Relaxed structures: UAu2Al

In UAu2Al, one U atom in 8 was replaced by Zr, Nb or La. All runs used one cell of 32 atoms, in which the atoms and the lattice relaxed.

UAu2Al (Pnma), spin-polarized, not the ground state, relaxed in PBEsol:
{"group": "Pnma", "cell": {"a": 8.516, "b": 6.752, "c": 5.437}, "sites": [["Al", "4c", 0.1021, 0.25, 0.1578], ["Au", "8d", 0.1753, 0.5423, 0.8611], ["U", "4c", 0.0619, 0.75, 0.3468]]}

Zr substituting for U in UAu2Al (Pnma), 1 in 8, spin-polarized, not the ground state, relaxed in PBEsol:
32
Lattice="0.0062 6.7552 5.4004 0.0062 -6.7552 5.4004 8.4946 0 5.4099" pbc="T T T"
Au 2.793 -0.267 3.452
U 0.536 1.738 3.531
Al 0.874 -1.689 4.46
U 4.788 1.723 4.573
Al 0.824 5.066 4.624
Au 7 -0.291 4.701
Au 1.498 -3.663 6.114
Au 1.498 0.285 6.114
Au 1.426 -6.493 6.242
U 3.735 -1.689 6.222
Au 1.426 3.116 6.242
Al 7.63 1.719 6.255
Al 3.38 -5.03 7.242
Al 3.38 1.653 7.242
Au 5.772 -3.654 7.335
Zr 7.889 -1.689 7.289
Au 5.772 0.276 7.335
Au 5.742 3.09 7.365
Au 2.752 -3.078 8.883
Al 5.141 -1.689 8.942
Au 2.752 -0.299 8.883
U 0.543 1.64 8.932
Au 2.799 3.645 8.852
Al 5.136 5.066 8.954
Au 7.056 -3.09 9.994
Au 7.056 -0.287 9.994
U 4.794 1.655 9.974
Au 7.006 3.668 10.102
U 3.721 -1.689 11.626
Al 7.636 1.659 11.655
U 7.997 -1.689 12.677
Au 5.748 0.288 12.765

Nb substituting for U in UAu2Al (Pnma), 1 in 8, spin-polarized, not the ground state, relaxed in PBEsol:
32
Lattice="0.0062 6.745 5.3865 0.0062 -6.745 5.3865 8.4746 0 5.3959" pbc="T T T"
Au 2.825 -0.258 3.429
U 0.524 1.712 3.507
Al 0.852 -1.686 4.331
U 4.772 1.739 4.568
Au 6.985 -0.289 4.705
Al 0.775 5.059 4.699
Au 1.49 -3.645 6.063
Au 1.49 0.272 6.063
U 3.723 -1.686 6.2
Al 7.619 1.721 6.229
Au 1.423 -6.483 6.259
Au 1.423 3.111 6.259
Al 3.373 -4.977 7.225
Al 3.373 1.604 7.225
Au 5.784 -3.635 7.308
Nb 7.857 -1.686 7.317
Au 5.784 0.263 7.308
Au 5.735 3.074 7.361
Au 2.831 3.631 8.815
Au 2.707 -3.067 8.88
Al 5.138 -1.686 8.897
Au 2.707 -0.306 8.88
U 0.53 1.661 8.894
Al 5.139 5.059 8.929
Au 7.029 -3.08 9.974
Au 7.029 -0.292 9.974
U 4.778 1.634 9.954
Au 6.991 3.662 10.091
U 3.729 -1.686 11.576
Al 7.625 1.652 11.616
U 8.001 -1.686 12.642
Au 5.741 0.299 12.748

La substituting for U in UAu2Al (Pnma), 1 in 8, spin-polarized, not the ground state, relaxed in PBEsol:
32
Lattice="0.0064 6.801 5.4727 0.0064 -6.801 5.4727 8.4913 0 5.4824" pbc="T T T"
Au 2.717 -0.294 3.486
U 0.537 1.749 3.594
U 4.769 1.685 4.642
Al 0.894 -1.7 4.703
Au 1.543 3.079 6.162
Au 1.498 -3.69 6.252
U 3.734 -1.7 6.318
Au 1.498 0.29 6.252
Al 7.614 1.683 6.35
Al 3.374 -5.123 7.364
La 7.988 -1.7 7.392
Al 3.374 1.722 7.364
Au 5.727 3.125 7.448
Au 5.688 -3.722 7.475
Au 5.688 0.322 7.475
Au 2.8 -3.105 8.945
Au 2.8 -0.296 8.945
Au 2.724 3.695 8.958
Al 5.144 -1.7 9.084
U 0.543 1.652 9.066
Al 5.102 5.101 9.08
Al 0.905 -1.7 10.051
U 4.775 1.715 10.115
Au 7.018 -3.122 10.22
Au 7.018 -0.279 10.22
Au 7.002 3.68 10.162
Au 7.002 6.521 10.162
Au 1.549 0.322 11.635
U 3.732 -1.7 11.795
Al 7.621 1.718 11.823
U 7.96 -1.7 12.858
Au 5.733 0.276 12.92
